Mn3BPO7 (Cm)

The starting structure is that of Zn3BPO7 (Cm), with Zn replaced by Mn.

VASP relaxed the atoms and the lattice in PBE+U, with PBE PAW potentials (B, O, P, Mn_pv), a 520 eV cutoff, Gaussian smearing of 0.05 eV, U = 3.9 eV on Mn d and 3×3×5 k-points along the computed cell's own vectors. r2SCAN was run once at that geometry, with no U, from the same starting spins. The spins are collinear and spin–orbit coupling is left out, so no moment has an orbital part. An atom's moment is the part within a sphere round it, so the atoms' moments needn't add up to the cell's. In a test, such moments on V to Ni lay typically 0.2 to 0.4 μB from measured ordered moments. In a test, a search of spin orders like the one below ended with antiparallel spins for three in four known antiferromagnets, and with parallel ones for seven in eight ferromagnets.

Computing times, on virtual CPUs of a shared server
Method | k-points | Work | Runs | Total CPU time
PBE+U (VASP) | 3×3×5 | 1 cell of 24 atoms, relaxed | 6 | 3.7 h
r2SCAN (VASP) | 3×3×5 | 1 cell of 24 atoms, fixed geometry | 1 | 72 min
A total includes any relaxation, mostly from another method's geometry, and further runs for band edges, spin states, other properties or references, whose cells and meshes can differ.

The PBE+U formation energy is against the pure elements, each relaxed by the same method but with no U on Mn. It includes the fitted corrections of Wang et al. (2021) that the Materials Project uses: −0.687 eV for each O and −1.668 eV for each Mn. In a test on known compounds, such values lay typically 0.05 eV per atom from measured enthalpies, and over 0.18 in one case of ten. It doesn't show whether the crystal is stable against other compounds.

The crystal is monoclinic (Cm). Its 24-atom cell in POSCAR format:
Mn3BPO7
1.0
5.1091 -6.6041 0.016
5.1091 6.6041 0.016
-2.5477 0 4.3961
B O P Mn
2 14 2 6
Direct
0.5093 0.9544 0.1017
0.9544 0.5093 0.1017
0.6519 0.1086 0.164
0.2064 0.4013 0.7256
0.3975 0.83 0.8019
0.886 0.08 0.7623
0.83 0.3975 0.8019
0.9247 0.4727 0.3366
0.4013 0.2064 0.7256
0.0087 0.0087 0.2136
0.7586 0.7586 0.7143
0.5356 0.5356 0.0957
0.1086 0.6519 0.164
0.08 0.886 0.7623
0.4504 0.4504 0.5293
0.4727 0.9247 0.3366
0.9327 0.9327 0.86
0.398 0.398 0.768
0.6502 0.1516 0.7716
0.1516 0.6502 0.7716
0.2115 0.9329 0.4729
0.6968 0.473 0.4519
0.473 0.6968 0.4519
0.9329 0.2115 0.4729

Spin moments in μB, in the same order of atoms:
PBE+U: −0.01 0.01 0.01 0.00 −0.01 0.00 0.02 0.03 0.00 −0.03 0.00 0.00 0.00 0.00 0.00 −0.01 −0.01 0.00 4.62 4.62 −4.64 4.64 −4.63 −4.64
r2SCAN: −0.01 0.01 0.02 0.01 −0.01 0.00 0.04 0.04 0.00 −0.06 0.00 0.00 0.00 −0.01 0.00 −0.01 −0.01 0.00 4.54 4.54 −4.57 4.57 −4.56 −4.57

Property | Method and value
Net spin moment of the 24-atom cell | PBE+U gives 0.00 μB, r2SCAN gives 0.00 μB
Formation energy | PBE+U gives −2.510 eV/atom
Volume | PBE+U gives 12.38 Å³ per atom

In PBE+U the state given has antiparallel spins that cancel, and a gap at the computed k-points. Its spins started with sizes of 5 μB on Mn. The crystal was first relaxed from a start with parallel spins, and two other patterns of signs were then tried at that geometry. The lower lay 22 meV per atom of Mn below the first state, so it was relaxed in its turn and is the one given. The first had parallel spins, with a net moment of 30.00 μB for this cell. An order that wasn't tried may lie lower. The relaxation kept the symmetry of the atoms and their starting spins. Any distortions of under 0.02 Å were then averaged out.